Computed properties of HfTiLi (P4/nmm)

This crystal was modelled from HfNbAg (P4/nmm) by replacing Nb by Ti, then replacing Ag by Li.

Method
r2SCAN: meta-GGA DFT (our DFT code), gave the structure
HSE06: hybrid DFT (our DFT code), relaxed for itself
PBEsol: plane-wave DFT (our DFT code), relaxed for itself
PET-OMAD-S: machine-learned potential, relaxed for itself

Computing times, on virtual CPUs of a shared AMD EPYC server
Method | k-points | One run
r2SCAN (our DFT code) | 12×12×4 | 57 s on 1 CPU
PBEsol (our DFT code) | 12×12×4 | 43 s on 1 CPU
MS2 (VASP) | 12×12×4 | not given
MS-PBEl (VASP) | 12×12×4 | not given
HSE06 (our DFT code) | 10×10×3 | 69 s on 4 CPUs
PET-OMAD-S | n/a | under 1 s on 1 CPU
PBEsol+DMFT (w2dynamics) | 12×12×4 | not given
One run is the wall time to compute the 6-atom cell from scratch, at fixed geometry with those k-points, plus any analysis of its bands, orbitals and charges, which differs between methods. DMFT's k-points and times are for primitive cells, which can have fewer atoms, and one run covers its bands and all the iterations of its loop.

HSE06 tends to make a metal's bands too wide and its moments too large, so a GGA is often nearer to measurement. The density of states is a broadened average over interpolated bands, and can be 20% or more from the value at the Fermi level itself.

Structure
The crystal is tetragonal (P4/nmm). Its primitive cell in fractional coordinates:
a, b, c = 3.368, 3.368, 10.591 Å; α, β, γ = 90°, 90°, 90°
Ti 0.5 0 0.5574
Ti 0 0.5 0.4426
Li 0.5 0 0.925
Li 0 0.5 0.075
Hf 0.5 0 0.2817
Hf 0 0.5 0.7183

Properties
Property | r2SCAN | HSE06 | PBEsol | PET-OMAD-S
Formation energy (eV/atom) | 0.194 | 0.193 | 0.172 | 0.163
Volume per atom (Å³) | 20.02 | 20.44 | 18.91 | 18.63
Bulk modulus (GPa) | n/a | 44 | 38 | 45
Density of states at E_F (states/eV per atom) | 0.84 | 0.45 | 1.05 | n/a
Shear modulus (GPa) | n/a | 29 | 22 | 18
Debye temperature from elasticity (K) | n/a | 260 | 222 | 202
Highest phonon at Γ (cm⁻¹) | 327 | 326 | 353 | 353

It has no band gap in r2SCAN, and the states at the Fermi level are mainly Ti d and Hf d. It has none in HSE06 either. Dynamical mean-field theory (PBEsol+DMFT in w2dynamics; U = 3.7 eV and J = 0.57 eV on Ti d) describes the paramagnet at 600 K. Such results depend on U and J. The paramagnet is a Fermi liquid. It has a mass enhancement of 1.1 and no large unscreened d moment.

Stability
At 0 K, r2SCAN finds no imaginary vibration at the zone centre, though PET-OMAD-S finds it unstable, with imaginary vibration in a supercell of 24 atoms (down to 55i cm⁻¹). In r2SCAN it is unstable against its elements.